Relaxed structures: Au3Ag4In5

Biaxial strain was applied to Au3Ag4In5 in the (010) plane. Positive strain is tensile. Indices refer to the conventional cell of the ordered crystal (Cm). The atoms and the rest of the lattice relaxed, so that the only stress is the imposed one.

Au3Ag4In5 (Cm), relaxed in optB88-vdW (SIESTA):
{"group": "Cm", "cell": {"a": 9.694, "b": 5.673, "c": 9.661, "beta": 107.73}, "sites": [["Ag", "4b", 0.0295, 0.2543, 0.511], ["Ag", "4b", 0.4726, 0.2479, 0.9791], ["Au", "2a", 0.1981, 0, 0.8981], ["Au", "2a", 0.2547, 0.5, 0.1057], ["Au", "2a", 0.4059, 0.5, 0.7001], ["In", "2a", 0.0668, 0, 0.2614], ["In", "2a", 0.1596, 0.5, 0.8011], ["In", "2a", 0.238, 0.5, 0.3912], ["In", "2a", 0.3115, 0, 0.6506], ["In", "2a", 0.3612, 0, 0.2116]]}

Au3Ag4In5 (Cm), -0.75% biaxial strain in the (010) plane, relaxed in r2SCAN (VASP):
{"group": "Cm", "cell": {"a": 9.498, "b": 5.745, "c": 9.452, "beta": 110.2}, "sites": [["Ag", "4b", 0.021, 0.2527, 0.0188], ["Ag", "4b", 0.4765, 0.2446, 0.4871], ["Au", "2a", 0.1101, 0, 0.3078], ["Au", "2a", 0.2276, 0, 0.8811], ["Au", "2a", 0.3064, 0.5, 0.1177], ["In", "2a", 0.1401, 0.5, 0.7997], ["In", "2a", 0.1866, 0.5, 0.3525], ["In", "2a", 0.2778, 0, 0.6145], ["In", "2a", 0.3383, 0, 0.1894], ["In", "2a", 0.4181, 0.5, 0.7257]]}

Au3Ag4In5 (Cm), -0.75% biaxial strain in the (010) plane, relaxed in PBEsol (VASP):
{"group": "Cm", "cell": {"a": 9.397, "b": 5.651, "c": 9.363, "beta": 109.67}, "sites": [["Ag", "4b", 0.025, 0.2554, 0.5113], ["Ag", "4b", 0.4756, 0.2472, 0.9805], ["Au", "2a", 0.1945, 0, 0.8908], ["Au", "2a", 0.2667, 0.5, 0.1137], ["Au", "2a", 0.3951, 0.5, 0.6944], ["In", "2a", 0.0793, 0, 0.269], ["In", "2a", 0.1587, 0.5, 0.8055], ["In", "2a", 0.2284, 0.5, 0.3871], ["In", "2a", 0.3109, 0, 0.649], ["In", "2a", 0.3653, 0, 0.207]]}

Au3Ag4In5 (Cm), -0.75% biaxial strain in the (010) plane, relaxed in optB88-vdW (SIESTA):
{"group": "Cm", "cell": {"a": 9.621, "b": 5.718, "c": 9.587, "beta": 107.72}, "sites": [["Ag", "4b", 0.0289, 0.2549, 0.5113], ["Ag", "4b", 0.473, 0.2476, 0.9791], ["Au", "2a", 0.1978, 0, 0.8967], ["Au", "2a", 0.2563, 0.5, 0.1069], ["Au", "2a", 0.4044, 0.5, 0.6995], ["In", "2a", 0.0685, 0, 0.2625], ["In", "2a", 0.1589, 0.5, 0.8019], ["In", "2a", 0.2369, 0.5, 0.3912], ["In", "2a", 0.3112, 0, 0.6493], ["In", "2a", 0.3621, 0, 0.2111]]}

Au3Ag4In5 (Cm), -1.5% biaxial strain in the (010) plane, relaxed in r2SCAN (VASP):
{"group": "Cm", "cell": {"a": 9.426, "b": 5.781, "c": 9.38, "beta": 110.2}, "sites": [["Ag", "4b", 0.0227, 0.2558, 0.5129], ["Ag", "4b", 0.4793, 0.2469, 0.9816], ["Au", "2a", 0.1937, 0, 0.8822], ["Au", "2a", 0.2741, 0.5, 0.119], ["Au", "2a", 0.3891, 0.5, 0.6926], ["In", "2a", 0.0843, 0, 0.2755], ["In", "2a", 0.1596, 0.5, 0.8101], ["In", "2a", 0.2214, 0.5, 0.3851], ["In", "2a", 0.3122, 0, 0.6459], ["In", "2a", 0.3616, 0, 0.2007]]}

Au3Ag4In5 (Cm), -1.5% biaxial strain in the (010) plane, relaxed in PBEsol (VASP):
{"group": "Cm", "cell": {"a": 9.326, "b": 5.686, "c": 9.292, "beta": 109.67}, "sites": [["Ag", "4b", 0.0242, 0.2557, 0.5114], ["Ag", "4b", 0.4762, 0.247, 0.981], ["Au", "2a", 0.1944, 0, 0.8896], ["Au", "2a", 0.2687, 0.5, 0.1144], ["Au", "2a", 0.3938, 0.5, 0.6946], ["In", "2a", 0.0817, 0, 0.2706], ["In", "2a", 0.1569, 0.5, 0.8057], ["In", "2a", 0.2271, 0.5, 0.3868], ["In", "2a", 0.31, 0, 0.647], ["In", "2a", 0.3665, 0, 0.2066]]}

Au3Ag4In5 (Cm), -1.5% biaxial strain in the (010) plane, relaxed in optB88-vdW (SIESTA):
{"group": "Cm", "cell": {"a": 9.549, "b": 5.764, "c": 9.514, "beta": 107.72}, "sites": [["Ag", "4b", 0.0288, 0.2557, 0.5117], ["Ag", "4b", 0.4731, 0.2474, 0.9792], ["Au", "2a", 0.1973, 0, 0.8958], ["Au", "2a", 0.2576, 0.5, 0.1075], ["Au", "2a", 0.403, 0.5, 0.6988], ["In", "2a", 0.0702, 0, 0.2636], ["In", "2a", 0.1578, 0.5, 0.8022], ["In", "2a", 0.2361, 0.5, 0.3909], ["In", "2a", 0.3109, 0, 0.6484], ["In", "2a", 0.3634, 0, 0.2111]]}

Au3Ag4In5 (Cm), -2.25% biaxial strain in the (010) plane, relaxed in r2SCAN (VASP):
{"group": "Cm", "cell": {"a": 9.354, "b": 5.849, "c": 9.309, "beta": 110.2}, "sites": [["Ag", "4b", 0.0212, 0.257, 0.5126], ["Ag", "4b", 0.4801, 0.2465, 0.9821], ["Au", "2a", 0.194, 0, 0.8823], ["Au", "2a", 0.2764, 0.5, 0.1192], ["Au", "2a", 0.3887, 0.5, 0.6928], ["In", "2a", 0.087, 0, 0.2779], ["In", "2a", 0.1578, 0.5, 0.8095], ["In", "2a", 0.22, 0.5, 0.3841], ["In", "2a", 0.3104, 0, 0.644], ["In", "2a", 0.3633, 0, 0.2009]]}

Au3Ag4In5 (Cm), -2.25% biaxial strain in the (010) plane, relaxed in PBEsol (VASP):
{"group": "Cm", "cell": {"a": 9.255, "b": 5.733, "c": 9.221, "beta": 109.67}, "sites": [["Ag", "4b", 0.023, 0.2568, 0.5114], ["Ag", "4b", 0.477, 0.2467, 0.9814], ["Au", "2a", 0.1948, 0, 0.8891], ["Au", "2a", 0.2704, 0.5, 0.1146], ["Au", "2a", 0.3931, 0.5, 0.6948], ["In", "2a", 0.0837, 0, 0.2723], ["In", "2a", 0.1552, 0.5, 0.8055], ["In", "2a", 0.2263, 0.5, 0.3865], ["In", "2a", 0.3087, 0, 0.6451], ["In", "2a", 0.3678, 0, 0.2065]]}

Au3Ag4In5 (Cm), -2.25% biaxial strain in the (010) plane, relaxed in optB88-vdW (SIESTA):
{"group": "Cm", "cell": {"a": 9.476, "b": 5.809, "c": 9.442, "beta": 107.72}, "sites": [["Ag", "4b", 0.0273, 0.2564, 0.5114], ["Ag", "4b", 0.4738, 0.2468, 0.9796], ["Au", "2a", 0.1973, 0, 0.8952], ["Au", "2a", 0.2598, 0.5, 0.1082], ["Au", "2a", 0.402, 0.5, 0.6987], ["In", "2a", 0.0727, 0, 0.265], ["In", "2a", 0.1564, 0.5, 0.8021], ["In", "2a", 0.2347, 0.5, 0.3907], ["In", "2a", 0.3097, 0, 0.6471], ["In", "2a", 0.3651, 0, 0.211]]}

Au3Ag4In5 (Cm), -2.25% biaxial strain in the (010) plane, other dimensions held, relaxed in r2SCAN (VASP):
{"group": "Cm", "cell": {"a": 9.354, "b": 5.712, "c": 9.309, "beta": 110.2}, "sites": [["Ag", "4b", 0.0205, 0.253, 0.0174], ["Ag", "4b", 0.4783, 0.2445, 0.4883], ["Au", "2a", 0.1117, 0, 0.3066], ["Au", "2a", 0.2249, 0, 0.8816], ["Au", "2a", 0.306, 0.5, 0.1165], ["In", "2a", 0.1354, 0.5, 0.7972], ["In", "2a", 0.1896, 0.5, 0.3554], ["In", "2a", 0.2779, 0, 0.6152], ["In", "2a", 0.3435, 0, 0.1915], ["In", "2a", 0.4133, 0.5, 0.7246]]}

Au3Ag4In5 (Cm), -2.25% biaxial strain in the (010) plane, other dimensions held, relaxed in PBEsol (VASP):
{"group": "Cm", "cell": {"a": 9.255, "b": 5.609, "c": 9.221, "beta": 109.67}, "sites": [["Ag", "4b", 0.0231, 0.2554, 0.5104], ["Ag", "4b", 0.4768, 0.247, 0.982], ["Au", "2a", 0.1949, 0, 0.8902], ["Au", "2a", 0.2698, 0.5, 0.1143], ["Au", "2a", 0.3927, 0.5, 0.6953], ["In", "2a", 0.0842, 0, 0.2708], ["In", "2a", 0.1541, 0.5, 0.8046], ["In", "2a", 0.2272, 0.5, 0.3866], ["In", "2a", 0.3085, 0, 0.6455], ["In", "2a", 0.3687, 0, 0.208]]}

Au3Ag4In5 (Cm), -2.25% biaxial strain in the (010) plane, other dimensions held, relaxed in optB88-vdW (SIESTA):
{"group": "Cm", "cell": {"a": 9.476, "b": 5.674, "c": 9.442, "beta": 107.72}, "sites": [["Ag", "4b", 0.0266, 0.255, 0.5102], ["Ag", "4b", 0.4741, 0.2473, 0.9808], ["Au", "2a", 0.1977, 0, 0.8959], ["Au", "2a", 0.2605, 0.5, 0.1079], ["Au", "2a", 0.401, 0.5, 0.6995], ["In", "2a", 0.075, 0, 0.2641], ["In", "2a", 0.154, 0.5, 0.8011], ["In", "2a", 0.2352, 0.5, 0.3903], ["In", "2a", 0.3085, 0, 0.6465], ["In", "2a", 0.3665, 0, 0.2125]]}
